Trigonal W2Zr3C5 from first principles

This crystal was modelled from W2Ti3C5 (R-3m; itself made from TiC by substitution) by replacing Ti by Zr.

We optimised the atoms and lattice with plane-wave r2SCAN in VASP, keeping the symmetry. For comparison we relaxed it with PBEsol (VASP) and the machine-learned potential PET-OMat-S.

Computing times, on virtual CPUs of a shared Intel Xeon server
Method | k-points | One run
r2SCAN (VASP) | 12×12×12 | 5.1 min on 8 CPUs
PBEsol (VASP) | 12×12×12 | 2.2 min on 8 CPUs
PET-OMat-S | n/a | under 1 s on 1 CPU
One run is the wall time to compute the 10-atom cell from scratch, at fixed geometry with those k-points, plus any analysis of its bands, orbitals and charges, which differs between methods.

The formation energy's elemental references include diamond-cubic C. The density of states is a broadened average over interpolated bands, and can be 20% or more from the value at the Fermi level itself.

Formation energy (eV/atom): r2SCAN gives −0.560, PBEsol gives −0.501, PET-OMat-S gives −0.488
Volume per atom (Å³): r2SCAN gives 11.90, PBEsol gives 11.63, PET-OMat-S gives 11.92
Bulk modulus (GPa): PET-OMat-S gives 263
Density of states at E_F (states/eV per atom): r2SCAN gives 0.26, PBEsol gives 0.31

It has no band gap in r2SCAN, and the states at the Fermi level are mainly W d and Zr d.

At 0 K, PET-OMat-S finds no imaginary vibration in a supercell of 40 atoms.

data_W2Zr3C5
_symmetry_space_group_name_H-M 'R-3m'
_symmetry_Int_Tables_number 166
_cell_length_a 3.241
_cell_length_b 3.241
_cell_length_c 39.223
_cell_angle_alpha 90
_cell_angle_beta 90
_cell_angle_gamma 120
loop_
_atom_site_label
_atom_site_fract_x
_atom_site_fract_y
_atom_site_fract_z
C1 0 0 0.5
C2 0 0 0.106
C3 0 0 0.2978
Zr1 0 0 0.403
Zr2 0 0 0
W1 0 0 0.1961